Relaxed structures: Ag7Al

In Ag7Al, one Al atom in 4 was replaced by Si, Sn or Tl. All runs used one cell of 32 atoms, in which the atoms and the lattice relaxed.

Si substituting for Al in Ag7Al (Fm-3m), 1 in 4, relaxed in r2SCAN:
{"group": "Pm-3m", "cell": {"a": 8.159}, "sites": [["Ag", "1a", 0, 0, 0], ["Ag", "3c", 0, 0.5, 0.5], ["Ag", "12i", 0, 0.2501, 0.2501], ["Ag", "12j", 0.2499, 0.2499, 0.5], ["Al", "3d", 0, 0, 0.5], ["Si", "1b", 0.5, 0.5, 0.5]]}

Si substituting for Al in Ag7Al (Fm-3m), 1 in 4, relaxed in PBEsol:
{"group": "Pm-3m", "cell": {"a": 8.071}, "sites": [["Ag", "1a", 0, 0, 0], ["Ag", "3c", 0, 0.5, 0.5], ["Ag", "12i", 0, 0.2502, 0.2502], ["Ag", "12j", 0.2503, 0.2503, 0.5], ["Al", "3d", 0, 0, 0.5], ["Si", "1b", 0.5, 0.5, 0.5]]}

Si substituting for Al in Ag7Al (Fm-3m), 1 in 4, relaxed in HISS:
{"group": "Pm-3m", "cell": {"a": 8.212}, "sites": [["Ag", "1a", 0, 0, 0], ["Ag", "3c", 0, 0.5, 0.5], ["Ag", "12i", 0, 0.2501, 0.2501], ["Ag", "12j", 0.2505, 0.2505, 0.5], ["Al", "3d", 0, 0, 0.5], ["Si", "1b", 0.5, 0.5, 0.5]]}

Si substituting for Al in Ag7Al (Fm-3m), 1 in 4, relaxed in HSE06:
{"group": "Pm-3m", "cell": {"a": 8.214}, "sites": [["Ag", "1a", 0, 0, 0], ["Ag", "3c", 0, 0.5, 0.5], ["Ag", "12i", 0, 0.2501, 0.2501], ["Ag", "12j", 0.2503, 0.2503, 0.5], ["Al", "3d", 0, 0, 0.5], ["Si", "1b", 0.5, 0.5, 0.5]]}

Sn substituting for Al in Ag7Al (Fm-3m), 1 in 4, relaxed in r2SCAN:
{"group": "Pm-3m", "cell": {"a": 8.201}, "sites": [["Ag", "1a", 0, 0, 0], ["Ag", "3c", 0, 0.5, 0.5], ["Ag", "12i", 0, 0.2491, 0.2491], ["Ag", "12j", 0.2443, 0.2443, 0.5], ["Al", "3d", 0, 0, 0.5], ["Sn", "1b", 0.5, 0.5, 0.5]]}

Sn substituting for Al in Ag7Al (Fm-3m), 1 in 4, relaxed in PBEsol:
{"group": "Pm-3m", "cell": {"a": 8.111}, "sites": [["Ag", "1a", 0, 0, 0], ["Ag", "3c", 0, 0.5, 0.5], ["Ag", "12i", 0, 0.2491, 0.2491], ["Ag", "12j", 0.2448, 0.2448, 0.5], ["Al", "3d", 0, 0, 0.5], ["Sn", "1b", 0.5, 0.5, 0.5]]}

Sn substituting for Al in Ag7Al (Fm-3m), 1 in 4, relaxed in HISS:
{"group": "Pm-3m", "cell": {"a": 8.254}, "sites": [["Ag", "1a", 0, 0, 0], ["Ag", "3c", 0, 0.5, 0.5], ["Ag", "12i", 0, 0.2491, 0.2491], ["Ag", "12j", 0.245, 0.245, 0.5], ["Al", "3d", 0, 0, 0.5], ["Sn", "1b", 0.5, 0.5, 0.5]]}

Sn substituting for Al in Ag7Al (Fm-3m), 1 in 4, relaxed in HSE06:
{"group": "Pm-3m", "cell": {"a": 8.256}, "sites": [["Ag", "1a", 0, 0, 0], ["Ag", "3c", 0, 0.5, 0.5], ["Ag", "12i", 0, 0.2491, 0.2491], ["Ag", "12j", 0.2447, 0.2447, 0.5], ["Al", "3d", 0, 0, 0.5], ["Sn", "1b", 0.5, 0.5, 0.5]]}

Tl substituting for Al in Ag7Al (Fm-3m), 1 in 4, relaxed in r2SCAN:
{"group": "Pm-3m", "cell": {"a": 8.21}, "sites": [["Ag", "1a", 0, 0, 0], ["Ag", "3c", 0, 0.5, 0.5], ["Ag", "12i", 0, 0.2488, 0.2488], ["Ag", "12j", 0.2427, 0.2427, 0.5], ["Al", "3d", 0, 0, 0.5], ["Tl", "1b", 0.5, 0.5, 0.5]]}

Tl substituting for Al in Ag7Al (Fm-3m), 1 in 4, relaxed in PBEsol:
{"group": "Pm-3m", "cell": {"a": 8.118}, "sites": [["Ag", "1a", 0, 0, 0], ["Ag", "3c", 0, 0.5, 0.5], ["Ag", "12i", 0, 0.2489, 0.2489], ["Ag", "12j", 0.2434, 0.2434, 0.5], ["Al", "3d", 0, 0, 0.5], ["Tl", "1b", 0.5, 0.5, 0.5]]}

Tl substituting for Al in Ag7Al (Fm-3m), 1 in 4, relaxed in HISS:
{"group": "Pm-3m", "cell": {"a": 8.264}, "sites": [["Ag", "1a", 0, 0, 0], ["Ag", "3c", 0, 0.5, 0.5], ["Ag", "12i", 0, 0.2489, 0.2489], ["Ag", "12j", 0.2434, 0.2434, 0.5], ["Al", "3d", 0, 0, 0.5], ["Tl", "1b", 0.5, 0.5, 0.5]]}

Tl substituting for Al in Ag7Al (Fm-3m), 1 in 4, relaxed in HSE06:
{"group": "Pm-3m", "cell": {"a": 8.267}, "sites": [["Ag", "1a", 0, 0, 0], ["Ag", "3c", 0, 0.5, 0.5], ["Ag", "12i", 0, 0.2488, 0.2488], ["Ag", "12j", 0.243, 0.243, 0.5], ["Al", "3d", 0, 0, 0.5], ["Tl", "1b", 0.5, 0.5, 0.5]]}
